Crystal record: HfCoSi (Pnma)

The starting structure is Materials Project mp-1103227.

VASP relaxed the atoms and the lattice in PBE, with PBE PAW potentials (Si, Co, Hf_pv), a 520 eV cutoff, Gaussian smearing of 0.1 eV and 4×7×4 k-points along the computed cell's own vectors. The spins are collinear and spin–orbit coupling is left out, so no moment has an orbital part. An atom's moment is the part within a sphere round it, so the atoms' moments needn't add up to the cell's.

Computing times, on virtual CPUs of a shared server
Method | k-points | Work | Runs | Total CPU time
PBE (VASP) | 4×7×4 | 1 cell of 12 atoms, relaxed | 6 | 2.6 h
A total includes any relaxation, mostly from another method's geometry, and further runs for band edges, spin states, other properties or references, whose cells and meshes can differ.

The PBE formation energy is against the pure elements, each relaxed by the same method, and has no fitted corrections. In a test on known compounds, such values lay typically 0.05 eV per atom from measured enthalpies, and over 0.18 in one case of ten. It doesn't show whether the crystal is stable against other compounds.

Net spin moment of the 12-atom cell: PBE gives 0.00 μB
Formation energy: PBE gives −0.853 eV/atom
Volume: PBE gives 14.46 Å³ per atom

In PBE the state given has no atom with a moment of 0.1 μB or more, and no gap or one of under 0.1 eV. Its spins started with sizes of 2.5 μB on Co. The crystal was first relaxed from a start with parallel spins, and two other patterns of signs were then tried at that geometry. Both ended with much the same moments as the first. An order that wasn't tried may lie lower. The relaxation kept the symmetry of the atoms and their starting spins. Any distortions of under 0.02 Å were then averaged out.

The crystal is orthorhombic, Pnma (No. 62), with a = 6.395 Å, b = 3.831 Å, c = 7.084 Å. These and the sites are of the conventional cell, and the computed one has 12 atoms.

Element | Site | Position | Spin moment in PBE (μB)
Si | 4c | 0.2807, 1/4, 0.3939 | 0.00
Co | 4c | 0.1453, 1/4, 0.0690 | 0.00
Hf | 4c | 0.0082, 1/4, 0.6937 | 0.00